TaRuCo2 (P4/mmm)

The starting structure is that of TaCo3 (Pm-3m), with 1/3 of the Co replaced by Ru in one ordered arrangement.

PBEsol: plane-wave DFT (VASP), gave the structure
PET-OMat-S: machine-learned potential, relaxed for itself

Computing times, on virtual CPUs of a shared server
Method | k-points | One run
PBEsol (VASP) | 10×10×10 | 76 s on 1 CPU
PET-OMat-S | n/a | under 1 s on 1 CPU
One run is the wall time to compute the 4-atom cell from scratch, at fixed geometry with those k-points, plus any analysis of its bands, orbitals and charges, which differs between methods.

The density of states is a broadened average over interpolated bands, and can be 20% or more from the value at the Fermi level itself. The properties listed below are for a state with no moment on Co. The Fermi velocity is from interpolated bands, which at times puts it 10 to 20% too low.

Tetragonal, P4/mmm (No. 123), with a = 3.698 Å, c = 3.664 Å
Co 2e (0, 1/2, 1/2)
Ru 1c (1/2, 1/2, 0)
Ta 1a (0, 0, 0)

Property | PBEsol | PET-OMat-S
Formation energy (eV/atom) | −0.231 | −0.213
Volume per atom (Å³) | 12.52 | 12.98
Bulk modulus (GPa) | n/a | 236
Density of states at E_F (states/eV per atom) | 1.02 | n/a
Mean Fermi velocity (10⁵ m/s) | 3.3 | n/a

It has no band gap in PBEsol, and the states at the Fermi level are mainly Co d and Ru d.

At 0 K, PET-OMat-S finds no imaginary vibration in a supercell of 32 atoms.